Crystal record: SmCoSn (P4/nmm)

SmCoSn was derived from SmCoSi (P4/nmm) by replacing Si by Sn.

We optimised the atoms and lattice with plane-wave PBEsol in VASP, keeping the symmetry. We then ran PBEsol+SOC (VASP) on the result. For comparison we relaxed it with the machine-learned potential PET-OMat-S.

Computing times, on virtual CPUs of a shared Intel Xeon server
Method | k-points | One run
PBEsol (VASP) | 9×9×5 | 3.3 min on 16 CPUs
PBEsol+SOC (VASP) | 9×9×5 | 15 min on 8 CPUs
r2SCAN (VASP) | 9×9×5 | 31 min on 4 CPUs
PET-OMat-S | n/a | under 1 s on 1 CPU
One run is the wall time to compute the 6-atom cell from scratch, at fixed geometry with those k-points, plus any analysis of its bands, orbitals and charges, which differs between methods.

PBEsol: Without U the 4f levels lie too near the Fermi level. PBEsol+SOC: Without U the 4f levels lie too near the Fermi level; the spins' axis needn't be the easy one; such a functional's orbital moments tend to be too small, by 30 to 50% in metallic Fe and Co and several times over in CoO; the orbital moments and any gap depend on which of an open shell's states the run finds, which needn't be the lowest. The density of states is a broadened average over interpolated bands, and can be 20% or more from the value at the Fermi level itself. The spins were started parallel, and another order may lie lower.

Tetragonal, P4/nmm (No. 129, origin choice 1), with a = 4.405 Å, c = 6.807 Å
Sn 2c (0, 1/2, 0.193)
Co 2a (0, 0, 0)
Sm 2c (1/2, 0, 0.309)

At 0 K, PET-OMat-S finds no imaginary vibration in a supercell of 48 atoms.

Property | PBEsol | PBEsol+SOC | PET-OMat-S
Formation energy (eV/atom) | −0.382 | n/a | −0.470
Spin moment per atom (μB) | 2.22 | 2.20 | n/a
Volume per atom (Å³) | 22.02 | n/a | 22.65
Bulk modulus (GPa) | n/a | n/a | 69
Density of states at E_F (states/eV per atom) | 4.90 | 3.88 | n/a

It has no band gap in PBEsol, and the states at the Fermi level are mainly Sm f. r2SCAN in the program VASP disagrees on the density of states at E_F, giving 1.63 states/eV per atom. OFR2 in the program VASP has no result, as it failed a test of convergence.